Relaxed structures: Au2AgSn

In Au2AgSn, every Ag atom was replaced by Co, Ni or In. Each began in the structure of Au2AgSn, and the atoms and the lattice relaxed within its symmetry.

Au2AgSn (P4/mmm), relaxed in PBEsol (our DFT code):
{"group": "P4/mmm", "cell": {"a": 3.595, "c": 5.789}, "sites": [["Ag", "1c", 0.5, 0.5, 0], ["Au", "2g", 0, 0, 0.2416], ["Sn", "1d", 0.5, 0.5, 0.5]]}

Au2AgSn (P4/mmm), relaxed in LDA (VASP):
{"group": "P4/mmm", "cell": {"a": 3.566, "c": 5.733}, "sites": [["Ag", "1c", 0.5, 0.5, 0], ["Au", "2g", 0, 0, 0.2413], ["Sn", "1d", 0.5, 0.5, 0.5]]}

Au2AgSn (P4/mmm), relaxed in TM (VASP):
{"group": "P4/mmm", "cell": {"a": 3.566, "c": 5.869}, "sites": [["Ag", "1c", 0.5, 0.5, 0], ["Au", "2g", 0, 0, 0.2415], ["Sn", "1d", 0.5, 0.5, 0.5]]}

Au2AgSn (P4/mmm), relaxed in HSE06 (our DFT code) (doubtful: differences from other cells or methods may come from unequal k-meshes, smearings or other settings):
{"group": "P4/mmm", "cell": {"a": 3.581, "c": 6.021}, "sites": [["Ag", "1c", 0.5, 0.5, 0], ["Au", "2g", 0, 0, 0.2405], ["Sn", "1d", 0.5, 0.5, 0.5]]}

Au2AgSn (P4/mmm), relaxed in HSE12s (our DFT code) (doubtful: differences from other cells or methods may come from unequal k-meshes, smearings or other settings):
{"group": "P4/mmm", "cell": {"a": 3.581, "c": 6.034}, "sites": [["Ag", "1c", 0.5, 0.5, 0], ["Au", "2g", 0, 0, 0.2407], ["Sn", "1d", 0.5, 0.5, 0.5]]}

Au2AgSn (P4/mmm), relaxed in vdW-DF-cx (SIESTA):
{"group": "P4/mmm", "cell": {"a": 3.578, "c": 5.973}, "sites": [["Ag", "1c", 0.5, 0.5, 0], ["Au", "2g", 0, 0, 0.2393], ["Sn", "1d", 0.5, 0.5, 0.5]]}

Au2CoSn (P4/mmm), spin-polarized, unstable to distortion according to a learned potential, relaxed in LDA (VASP):
{"group": "P4/mmm", "cell": {"a": 3.484, "c": 5.487}, "sites": [["Au", "2g", 0, 0, 0.236], ["Co", "1c", 0.5, 0.5, 0], ["Sn", "1d", 0.5, 0.5, 0.5]]}

Au2CoSn (P4/mmm), spin-polarized, unstable to distortion according to a learned potential, relaxed in r2SCAN (our DFT code) (doubtful: it relaxed to a cell whose proportions differ from the given one's by over 8%):
{"group": "P4/mmm", "cell": {"a": 3.473, "c": 5.935}, "sites": [["Au", "2g", 0, 0, 0.2272], ["Co", "1c", 0.5, 0.5, 0], ["Sn", "1d", 0.5, 0.5, 0.5]]}

Au2CoSn (P4/mmm), spin-polarized, unstable to distortion according to a learned potential, relaxed in TM (VASP) (doubtful: it relaxed to a cell whose proportions differ from the given one's by over 8%):
{"group": "P4/mmm", "cell": {"a": 3.402, "c": 5.965}, "sites": [["Au", "2g", 0, 0, 0.2256], ["Co", "1c", 0.5, 0.5, 0], ["Sn", "1d", 0.5, 0.5, 0.5]]}

Au2NiSn (P4/mmm), unstable to distortion according to a learned potential, relaxed in PBEsol (our DFT code):
{"group": "P4/mmm", "cell": {"a": 3.516, "c": 5.496}, "sites": [["Au", "2g", 0, 0, 0.2372], ["Ni", "1c", 0.5, 0.5, 0], ["Sn", "1d", 0.5, 0.5, 0.5]]}

Au2NiSn (P4/mmm), unstable to distortion according to a learned potential, relaxed in LDA (VASP):
{"group": "P4/mmm", "cell": {"a": 3.489, "c": 5.452}, "sites": [["Au", "2g", 0, 0, 0.2372], ["Ni", "1c", 0.5, 0.5, 0], ["Sn", "1d", 0.5, 0.5, 0.5]]}

Au2NiSn (P4/mmm), unstable to distortion according to a learned potential, relaxed in r2SCAN (our DFT code):
{"group": "P4/mmm", "cell": {"a": 3.565, "c": 5.487}, "sites": [["Au", "2g", 0, 0, 0.2381], ["Ni", "1c", 0.5, 0.5, 0], ["Sn", "1d", 0.5, 0.5, 0.5]]}

Au2NiSn (P4/mmm), unstable to distortion according to a learned potential, relaxed in TM (VASP):
{"group": "P4/mmm", "cell": {"a": 3.495, "c": 5.535}, "sites": [["Au", "2g", 0, 0, 0.2366], ["Ni", "1c", 0.5, 0.5, 0], ["Sn", "1d", 0.5, 0.5, 0.5]]}

Au2NiSn (P4/mmm), unstable to distortion according to a learned potential, relaxed in HSE06 (our DFT code):
{"group": "P4/mmm", "cell": {"a": 3.55, "c": 5.524}, "sites": [["Au", "2g", 0, 0, 0.2378], ["Ni", "1c", 0.5, 0.5, 0], ["Sn", "1d", 0.5, 0.5, 0.5]]}

Au2NiSn (P4/mmm), unstable to distortion according to a learned potential, relaxed in HSE12s (our DFT code):
{"group": "P4/mmm", "cell": {"a": 3.56, "c": 5.5}, "sites": [["Au", "2g", 0, 0, 0.2387], ["Ni", "1c", 0.5, 0.5, 0], ["Sn", "1d", 0.5, 0.5, 0.5]]}

Au2InSn (P4/mmm), unstable to distortion according to a learned potential, relaxed in PBEsol (our DFT code) (doubtful: the k-mesh, or the interpolation on it, may be too coarse):
{"group": "P4/mmm", "cell": {"a": 3.705, "c": 6.022}, "sites": [["Au", "2g", 0, 0, 0.2458], ["In", "1c", 0.5, 0.5, 0], ["Sn", "1d", 0.5, 0.5, 0.5]]}

Au2InSn (P4/mmm), unstable to distortion according to a learned potential, relaxed in LDA (VASP) (doubtful: the k-mesh, or the interpolation on it, may be too coarse):
{"group": "P4/mmm", "cell": {"a": 3.679, "c": 5.951}, "sites": [["Au", "2g", 0, 0, 0.2455], ["In", "1c", 0.5, 0.5, 0], ["Sn", "1d", 0.5, 0.5, 0.5]]}

Au2InSn (P4/mmm), unstable to distortion according to a learned potential, relaxed in r2SCAN (our DFT code) (doubtful: the k-mesh, or the interpolation on it, may be too coarse):
{"group": "P4/mmm", "cell": {"a": 3.771, "c": 5.992}, "sites": [["Au", "2g", 0, 0, 0.2453], ["In", "1c", 0.5, 0.5, 0], ["Sn", "1d", 0.5, 0.5, 0.5]]}

Au2InSn (P4/mmm), unstable to distortion according to a learned potential, relaxed in TM (VASP) (doubtful: the k-mesh, or the interpolation on it, may be too coarse):
{"group": "P4/mmm", "cell": {"a": 3.681, "c": 6.041}, "sites": [["Au", "2g", 0, 0, 0.2454], ["In", "1c", 0.5, 0.5, 0], ["Sn", "1d", 0.5, 0.5, 0.5]]}

Au2InSn (P4/mmm), unstable to distortion according to a learned potential, relaxed in HSE06 (our DFT code) (doubtful: differences from other cells or methods may come from unequal k-meshes, smearings or other settings):
{"group": "P4/mmm", "cell": {"a": 3.809, "c": 5.873}, "sites": [["Au", "2g", 0, 0, 0.2477], ["In", "1c", 0.5, 0.5, 0], ["Sn", "1d", 0.5, 0.5, 0.5]]}

Au2InSn (P4/mmm), unstable to distortion according to a learned potential, relaxed in HSE12s (our DFT code) (doubtful: differences from other cells or methods may come from unequal k-meshes, smearings or other settings):
{"group": "P4/mmm", "cell": {"a": 3.815, "c": 5.856}, "sites": [["Au", "2g", 0, 0, 0.2477], ["In", "1c", 0.5, 0.5, 0], ["Sn", "1d", 0.5, 0.5, 0.5]]}

Au2InSn (P4/mmm), held on the lattice of Au2AgSn, relaxed in PBEsol (our DFT code):
{"group": "P4/mmm", "cell": {"a": 3.595, "c": 5.789}, "sites": [["Au", "2g", 0, 0, 0.2464], ["In", "1c", 0.5, 0.5, 0], ["Sn", "1d", 0.5, 0.5, 0.5]]}

Au2InSn (P4/mmm), held on the lattice of Au2AgSn, relaxed in LDA (VASP):
{"group": "P4/mmm", "cell": {"a": 3.566, "c": 5.734}, "sites": [["Au", "2g", 0, 0, 0.2464], ["In", "1c", 0.5, 0.5, 0], ["Sn", "1d", 0.5, 0.5, 0.5]]}

Au2InSn (P4/mmm), held on the lattice of Au2AgSn, relaxed in r2SCAN (our DFT code):
{"group": "P4/mmm", "cell": {"a": 3.659, "c": 5.78}, "sites": [["Au", "2g", 0, 0, 0.2464], ["In", "1c", 0.5, 0.5, 0], ["Sn", "1d", 0.5, 0.5, 0.5]]}

Au2InSn (P4/mmm), held on the lattice of Au2AgSn, relaxed in TM (VASP):
{"group": "P4/mmm", "cell": {"a": 3.566, "c": 5.869}, "sites": [["Au", "2g", 0, 0, 0.2458], ["In", "1c", 0.5, 0.5, 0], ["Sn", "1d", 0.5, 0.5, 0.5]]}

Au2InSn (P4/mmm), held on the lattice of Au2AgSn, relaxed in HSE06 (our DFT code) (doubtful: differences from other cells or methods may come from unequal k-meshes, smearings or other settings):
{"group": "P4/mmm", "cell": {"a": 3.581, "c": 6.021}, "sites": [["Au", "2g", 0, 0, 0.2439], ["In", "1c", 0.5, 0.5, 0], ["Sn", "1d", 0.5, 0.5, 0.5]]}

Au2InSn (P4/mmm), held on the lattice of Au2AgSn, relaxed in HSE12s (our DFT code) (doubtful: differences from other cells or methods may come from unequal k-meshes, smearings or other settings):
{"group": "P4/mmm", "cell": {"a": 3.581, "c": 6.033}, "sites": [["Au", "2g", 0, 0, 0.2437], ["In", "1c", 0.5, 0.5, 0], ["Sn", "1d", 0.5, 0.5, 0.5]]}

Au2InSn (P4/mmm), held on the lattice of Au2AgSn, relaxed in vdW-DF-cx (SIESTA):
{"group": "P4/mmm", "cell": {"a": 3.578, "c": 5.974}, "sites": [["Au", "2g", 0, 0, 0.246], ["In", "1c", 0.5, 0.5, 0], ["Sn", "1d", 0.5, 0.5, 0.5]]}
